Relaxed structures: Nb2CN

One point defect at a time was put into Nb2CN: N vacancy; C-on-N antisite; C interstitial. The perfect cell has 32 atoms. Its lattice was held, and the atoms relaxed.

A neutral N vacancy in Nb2CN (Pmmn), 32-atom cell, relaxed in PBEsol (VASP):
{"group": "Fmm2", "cell": {"a": 8.794, "b": 12.504, "c": 12.549}, "sites": [["C", "4a", 0, 0, 0.1886], ["C", "4a", 0, 0, 0.6857], ["C", "8c", 0, 0.249, 0.6863], ["C", "16e", 0.2498, 0.1245, 0.3131], ["N", "4a", 0, 0, 0.9388], ["N", "8c", 0, 0.2487, 0.9379], ["N", "16e", 0.2499, 0.1253, 0.0626], ["Nb", "8b", 0.25, 0.25, 0.1928], ["Nb", "8b", 0.25, 0.25, 0.432], ["Nb", "8c", 0, 0.1228, 0.5622], ["Nb", "8c", 0, 0.1238, 0.0668], ["Nb", "8c", 0, 0.1245, 0.8087], ["Nb", "8c", 0, 0.1263, 0.3094], ["Nb", "8d", 0.2495, 0, 0.4343], ["Nb", "8d", 0.2497, 0, 0.1932]]}

A neutral C-on-N antisite in Nb2CN (Pmmn), 32-atom cell, relaxed in PBEsol (VASP):
{"group": "Fmm2", "cell": {"a": 8.794, "b": 12.504, "c": 12.549}, "sites": [["C", "4a", 0, 0, 0.1869], ["C", "4a", 0, 0, 0.4367], ["C", "4a", 0, 0, 0.6875], ["C", "8c", 0, 0.2493, 0.6871], ["C", "16e", 0.2497, 0.1247, 0.813], ["N", "4a", 0, 0, 0.9395], ["N", "8c", 0, 0.2491, 0.9375], ["N", "16e", 0.249, 0.1247, 0.062], ["Nb", "8b", 0.25, 0.25, 0.1921], ["Nb", "8b", 0.25, 0.25, 0.4324], ["Nb", "8c", 0, 0.1221, 0.5642], ["Nb", "8c", 0, 0.1229, 0.3104], ["Nb", "8c", 0, 0.1268, 0.8062], ["Nb", "8c", 0, 0.1273, 0.069], ["Nb", "8d", 0.2419, 0, 0.4335], ["Nb", "8d", 0.2497, 0, 0.6924]]}

A neutral C interstitial in Nb2CN (Pmmn), 32-atom cell, relaxed in PBEsol (VASP):
33
Lattice="-6.2522 4.397 0 6.2522 4.397 0 0 -4.397 -6.2744" pbc="T T T"
N 1.418 -2.16 -5.61
N -1.513 2.236 -5.61
N -1.527 -2.183 -5.383
Nb -4.785 0.018 -5.448
Nb -1.562 0.018 -5.448
Nb 1.497 0.023 -5.413
Nb 4.66 0.023 -5.413
N 1.432 2.214 -5.383
Nb -3.173 2.277 -4.285
C -3.173 -0.048 -4.063
C -0.078 0.018 -3.899
C 3.079 0.011 -3.904
C -0.017 4.415 -3.899
Nb -0.011 -2.18 -3.826
Nb -0.084 2.217 -3.826
Nb 3.079 2.174 -3.835
Nb -1.668 -0.015 -2.406
Nb 1.484 0.048 -2.416
C -3.173 1.643 -2.351
Nb -1.579 4.445 -2.416
Nb 1.573 4.382 -2.406
C -4.529 2.225 -2.345
C -1.818 2.225 -2.345
C 1.5 2.217 -2.348
C 4.658 2.217 -2.348
Nb 3.079 2.112 -0.867
Nb -0.093 2.226 -0.895
Nb -0.001 6.623 -0.895
N -0.074 0.022 -0.794
N -3.173 4.424 -0.788
N -0.02 4.419 -0.794
N 3.079 4.284 -0.618
Nb -3.173 2.393 -0.465
